Relaxed structures: BaPd2As2

Films of BaPd2As2 with (100) faces were cut to different thicknesses. Each has the bulk's composition, and bare surfaces. Indices refer to the conventional cell of the ordered crystal (I4/mmm). The in-plane lattice was held at the bulk's, and all atoms relaxed.

The (100) surface of BaPd2As2 (I4/mmm), 4.4 Å film, relaxed in PBEsol (VASP):
10
Lattice="4.4457 0 0 0 10.4289 0 0 0 15.2248" pbc="T T F"
As 2.223 1.321 6.442
Ba 2.223 5.214 6.414
As 2.223 9.107 6.442
Pd 0 2.312 6.852
Pd 0 8.117 6.852
Pd 2.223 2.903 8.372
Pd 2.223 7.526 8.372
Ba 0 0 8.811
As 0 3.893 8.783
As 0 6.536 8.783

The (100) surface of BaPd2As2 (I4/mmm), 6.7 Å film, relaxed in PBEsol (VASP):
15
Lattice="4.4457 0 0 0 10.4289 0 0 0 17.4497" pbc="T T F"
As 2.223 1.333 6.422
As 2.223 9.096 6.422
Ba 2.223 5.214 6.48
Pd 0 2.388 6.773
Pd 0 8.041 6.773
Ba 0 0 8.725
Pd 2.223 2.632 8.725
As 0 3.861 8.725
As 0 6.567 8.725
Pd 2.223 7.797 8.725
Pd 0 2.388 10.677
Pd 0 8.041 10.677
As 2.223 1.333 11.028
Ba 2.223 5.214 10.97
As 2.223 9.096 11.028

The (100) surface of BaPd2As2 (I4/mmm), 8.9 Å film, relaxed in PBEsol (VASP):
20
Lattice="4.4457 0 0 0 10.4289 0 0 0 19.6745" pbc="T T F"
As 2.223 1.33 6.342
As 2.223 9.099 6.342
Ba 2.223 5.214 6.483
Pd 0 2.339 6.77
Pd 0 8.09 6.77
Pd 2.223 2.683 8.47
Pd 2.223 7.745 8.47
Ba 0 0 8.781
As 0 3.8 8.807
As 0 6.629 8.807
As 2.223 1.415 10.867
Ba 2.223 5.214 10.893
As 2.223 9.014 10.867
Pd 0 2.531 11.204
Pd 0 7.898 11.204
Pd 2.223 2.875 12.904
Pd 2.223 7.554 12.904
Ba 0 0 13.191
As 0 3.885 13.333
As 0 6.544 13.333
